Relaxed structures: Mg2Zn3CdS2Se4

Biaxial strain was applied to Mg2Zn3CdS2Se4 in the (100) plane. Positive strain is tensile. Indices refer to the conventional cell of the ordered crystal (P1). The atoms and the rest of the lattice relaxed, so that the only stress is the imposed one.

Mg2Zn3CdS2Se4 (P1), -1.5% biaxial strain in the (100) plane, relaxed in HSE06:
12
Lattice="-6.9581 0.0035 0.0009 -3.4557 6.0148 0.0009 0.014 0.0024 -6.7381" pbc="T T T"
Mg -3.949 5.065 -6.716
Se -4.083 1.12 -4.379
Se -7.599 2.93 -4.378
S -3.918 4.99 -4.271
Zn -2.902 3.054 -3.478
Cd -6.309 5.014 -3.456
Mg -6.391 0.957 -3.335
Se -2.867 2.968 -1
S -6.351 1.041 -0.885
Se -6.397 5.01 -0.812
Zn -4.126 1.041 -0.111
Zn -7.523 2.932 -0.11

Mg2Zn3CdS2Se4 (P1), -1.5% biaxial strain in the (100) plane, relaxed in PBEsol:
12
Lattice="-6.8916 -0.0001 0.0006 -3.4197 5.9589 0.0005 0.0136 0.0026 -6.695" pbc="T T T"
Mg -3.908 5.012 -6.667
Se -4.032 1.114 -4.367
Se -7.532 2.909 -4.366
S -3.881 4.932 -4.23
Zn -2.87 3.021 -3.456
Cd -6.251 4.967 -3.431
Mg -6.326 0.951 -3.303
Se -2.831 2.923 -1.008
S -6.282 1.043 -0.863
Se -6.35 4.96 -0.811
Zn -4.084 1.031 -0.112
Zn -7.454 2.903 -0.112

Mg2Zn3CdS2Se4 (P1), -1.5% biaxial strain in the (100) plane, relaxed in r2SCAN:
12
Lattice="-6.9313 0.0019 0.0015 -3.4411 5.9897 0.001 0.0145 0.0025 -6.7205" pbc="T T T"
Mg -3.93 5.04 -6.698
Se -4.065 1.123 -4.376
Se -7.577 2.915 -4.374
S -3.896 4.964 -4.256
Zn -2.889 3.039 -3.468
Cd -6.286 4.992 -3.443
Mg -6.363 0.955 -3.324
Se -2.851 2.947 -1.005
S -6.322 1.043 -0.877
Se -6.379 4.987 -0.802
Zn -4.11 1.038 -0.11
Zn -7.496 2.917 -0.109

Mg2Zn3CdS2Se4 (P1), -3% biaxial strain in the (100) plane, relaxed in HSE06:
12
Lattice="-6.8521 0.0034 0.0019 -3.4031 5.9232 0.0015 0.0148 0.0022 -6.8128" pbc="T T T"
Mg -3.881 4.987 -6.764
Se -4.028 1.1 -4.449
Se -7.48 2.88 -4.447
S -3.859 4.918 -4.329
Zn -2.857 3.003 -3.509
Cd -6.216 4.937 -3.467
Mg -6.293 0.943 -3.349
Se -2.825 2.929 -1.033
S -6.256 1.022 -0.906
Se -6.291 4.935 -0.833
Zn -4.061 1.029 -0.101
Zn -7.411 2.888 -0.1

Mg2Zn3CdS2Se4 (P1), -3% biaxial strain in the (100) plane, relaxed in PBEsol:
12
Lattice="-6.7867 -0.0001 0.0021 -3.3676 5.8682 0.0015 0.0148 0.0023 -6.7737" pbc="T T T"
Mg -3.839 4.934 -6.715
Se -3.98 1.093 -4.44
Se -7.413 2.857 -4.439
S -3.822 4.862 -4.288
Zn -2.825 2.969 -3.489
Cd -6.162 4.89 -3.443
Mg -6.229 0.938 -3.315
Se -2.791 2.887 -1.044
S -6.188 1.023 -0.884
Se -6.242 4.885 -0.833
Zn -4.017 1.02 -0.103
Zn -7.344 2.86 -0.101

Mg2Zn3CdS2Se4 (P1), -3% biaxial strain in the (100) plane, relaxed in r2SCAN:
12
Lattice="-6.8258 0.0018 0.0027 -3.3887 5.8985 0.0018 0.0154 0.0022 -6.7952" pbc="T T T"
Mg -3.862 4.962 -6.745
Se -4.01 1.101 -4.446
Se -7.457 2.866 -4.444
S -3.838 4.892 -4.313
Zn -2.844 2.988 -3.5
Cd -6.195 4.915 -3.451
Mg -6.266 0.942 -3.338
Se -2.81 2.909 -1.039
S -6.227 1.024 -0.899
Se -6.273 4.913 -0.821
Zn -4.044 1.027 -0.1
Zn -7.385 2.873 -0.099

Mg2Zn3CdS2Se4 (P1), -4.5% biaxial strain in the (100) plane, relaxed in HSE06:
12
Lattice="-6.7462 0.0034 0.0037 -3.3505 5.8316 0.0027 0.0164 0.0017 -6.8879" pbc="T T T"
Mg -3.811 4.908 -6.81
Se -3.973 1.078 -4.519
Se -7.359 2.83 -4.517
S -3.801 4.847 -4.385
Zn -2.812 2.951 -3.541
Cd -6.125 4.858 -3.475
Mg -6.196 0.93 -3.362
Se -2.784 2.892 -1.068
S -6.16 1.002 -0.928
Se -6.184 4.86 -0.852
Zn -3.995 1.019 -0.09
Zn -7.299 2.844 -0.089

Mg2Zn3CdS2Se4 (P1), -4.5% biaxial strain in the (100) plane, relaxed in PBEsol:
12
Lattice="-6.6817 -0.0001 0.0051 -3.3155 5.7774 0.0033 0.0177 0.0018 -6.8524" pbc="T T T"
Mg -3.766 4.855 -6.76
Se -3.929 1.071 -4.514
Se -7.292 2.807 -4.512
S -3.765 4.794 -4.343
Zn -2.78 2.917 -3.524
Cd -6.074 4.813 -3.452
Mg -6.132 0.927 -3.327
Se -2.751 2.852 -1.081
S -6.094 1.002 -0.904
Se -6.131 4.811 -0.853
Zn -3.95 1.009 -0.092
Zn -7.234 2.817 -0.09

Mg2Zn3CdS2Se4 (P1), -4.5% biaxial strain in the (100) plane, relaxed in r2SCAN:
12
Lattice="-6.7202 0.0018 0.0049 -3.3363 5.8072 0.0031 0.0176 0.0021 -6.8705" pbc="T T T"
Mg -3.79 4.884 -6.791
Se -3.955 1.079 -4.517
Se -7.336 2.818 -4.514
S -3.781 4.822 -4.369
Zn -2.799 2.936 -3.533
Cd -6.104 4.838 -3.456
Mg -6.169 0.93 -3.352
Se -2.769 2.872 -1.075
S -6.132 1.003 -0.921
Se -6.165 4.837 -0.839
Zn -3.978 1.017 -0.09
Zn -7.275 2.828 -0.087

Mg2Zn3CdS2Se4 (P1), -4.5% biaxial strain in the (100) plane, other dimensions held, relaxed in HSE06:
12
Lattice="-6.7462 0.0034 0.0003 -3.3505 5.8316 0.0005 0.013 0.0024 -6.6642" pbc="T T T"
Mg -3.818 4.911 -6.622
Se -3.974 1.085 -4.353
Se -7.366 2.83 -4.353
S -3.799 4.844 -4.239
Zn -2.816 2.956 -3.429
Cd -6.122 4.86 -3.393
Mg -6.199 0.927 -3.274
Se -2.782 2.886 -1.012
S -6.158 1.006 -0.89
Se -6.188 4.859 -0.808
Zn -3.997 1.015 -0.102
Zn -7.297 2.843 -0.102

Mg2Zn3CdS2Se4 (P1), -4.5% biaxial strain in the (100) plane, other dimensions held, relaxed in PBEsol:
12
Lattice="-6.6817 -0.0001 0 -3.3155 5.7774 0 0.0126 0.0028 -6.6162" pbc="T T T"
Mg -3.775 4.86 -6.566
Se -3.93 1.079 -4.337
Se -7.3 2.806 -4.337
S -3.764 4.79 -4.194
Zn -2.785 2.924 -3.407
Cd -6.07 4.815 -3.366
Mg -6.138 0.921 -3.237
Se -2.748 2.846 -1.02
S -6.091 1.006 -0.866
Se -6.136 4.809 -0.806
Zn -3.953 1.004 -0.105
Zn -7.231 2.816 -0.105

Mg2Zn3CdS2Se4 (P1), -4.5% biaxial strain in the (100) plane, other dimensions held, relaxed in r2SCAN:
12
Lattice="-6.7202 0.0018 0.0009 -3.3363 5.8073 0.0005 0.0136 0.0027 -6.6467" pbc="T T T"
Mg -3.799 4.888 -6.604
Se -3.957 1.087 -4.35
Se -7.343 2.816 -4.349
S -3.778 4.819 -4.224
Zn -2.803 2.942 -3.42
Cd -6.101 4.839 -3.377
Mg -6.173 0.926 -3.263
Se -2.767 2.867 -1.017
S -6.13 1.007 -0.883
Se -6.169 4.837 -0.797
Zn -3.98 1.012 -0.101
Zn -7.271 2.829 -0.101
